Relaxed structures: LaPdSi

In LaPdSi, every La atom was replaced by Sc or Lu. Each began in the structure of LaPdSi, and the atoms and the lattice relaxed within its symmetry.

LaPdSi (P63/mmc), relaxed in N12 (VASP):
{"group": "P6_3/mmc", "cell": {"a": 4.216, "c": 8.353}, "sites": [["La", "2a", 0, 0, 0], ["Pd", "2c", "1/3", "2/3", 0.25], ["Si", "2d", "1/3", "2/3", 0.75]]}

LaPdSi (P63/mmc), relaxed in LAK (VASP):
{"group": "P6_3/mmc", "cell": {"a": 4.305, "c": 8.75}, "sites": [["La", "2a", 0, 0, 0], ["Pd", "2c", "1/3", "2/3", 0.25], ["Si", "2d", "1/3", "2/3", 0.75]]}

ScPdSi (P63/mmc), unstable to distortion according to a learned potential, relaxed in PBEsol (our DFT code):
{"group": "P6_3/mmc", "cell": {"a": 4.244, "c": 6.168}, "sites": [["Pd", "2c", "1/3", "2/3", 0.25], ["Sc", "2a", 0, 0, 0], ["Si", "2d", "1/3", "2/3", 0.75]]}

ScPdSi (P63/mmc), unstable to distortion according to a learned potential, relaxed in N12 (VASP):
{"group": "P6_3/mmc", "cell": {"a": 4.248, "c": 6.055}, "sites": [["Pd", "2c", "1/3", "2/3", 0.25], ["Sc", "2a", 0, 0, 0], ["Si", "2d", "1/3", "2/3", 0.75]]}

ScPdSi (P63/mmc), unstable to distortion according to a learned potential, relaxed in LAK (VASP):
{"group": "P6_3/mmc", "cell": {"a": 4.312, "c": 6.314}, "sites": [["Pd", "2c", "1/3", "2/3", 0.25], ["Sc", "2a", 0, 0, 0], ["Si", "2d", "1/3", "2/3", 0.75]]}

LuPdSi (P63/mmc), unstable to distortion according to a learned potential, relaxed in PBEsol (our DFT code):
{"group": "P6_3/mmc", "cell": {"a": 4.26, "c": 6.738}, "sites": [["Lu", "2a", 0, 0, 0], ["Pd", "2c", "1/3", "2/3", 0.25], ["Si", "2d", "1/3", "2/3", 0.75]]}

LuPdSi (P63/mmc), unstable to distortion according to a learned potential, relaxed in N12 (VASP):
{"group": "P6_3/mmc", "cell": {"a": 4.279, "c": 6.637}, "sites": [["Lu", "2a", 0, 0, 0], ["Pd", "2c", "1/3", "2/3", 0.25], ["Si", "2d", "1/3", "2/3", 0.75]]}

LuPdSi (P63/mmc), unstable to distortion according to a learned potential, relaxed in LAK (VASP):
{"group": "P6_3/mmc", "cell": {"a": 4.334, "c": 6.887}, "sites": [["Lu", "2a", 0, 0, 0], ["Pd", "2c", "1/3", "2/3", 0.25], ["Si", "2d", "1/3", "2/3", 0.75]]}

ScPdSi (P63/mmc), held on the lattice of LaPdSi, relaxed in r2SCAN (our DFT code):
{"group": "P6_3/mmc", "cell": {"a": 4.239, "c": 8.692}, "sites": [["Pd", "2c", "1/3", "2/3", 0.25], ["Sc", "2a", 0, 0, 0], ["Si", "2d", "1/3", "2/3", 0.75]]}

ScPdSi (P63/mmc), held on the lattice of LaPdSi, relaxed in PBEsol (our DFT code):
{"group": "P6_3/mmc", "cell": {"a": 4.206, "c": 8.518}, "sites": [["Pd", "2c", "1/3", "2/3", 0.25], ["Sc", "2a", 0, 0, 0], ["Si", "2d", "1/3", "2/3", 0.75]]}

ScPdSi (P63/mmc), held on the lattice of LaPdSi, relaxed in N12 (VASP):
{"group": "P6_3/mmc", "cell": {"a": 4.216, "c": 8.352}, "sites": [["Pd", "2c", "1/3", "2/3", 0.25], ["Sc", "2a", 0, 0, 0], ["Si", "2d", "1/3", "2/3", 0.75]]}

ScPdSi (P63/mmc), held on the lattice of LaPdSi, relaxed in LAK (VASP):
{"group": "P6_3/mmc", "cell": {"a": 4.305, "c": 8.749}, "sites": [["Pd", "2c", "1/3", "2/3", 0.25], ["Sc", "2a", 0, 0, 0], ["Si", "2d", "1/3", "2/3", 0.75]]}
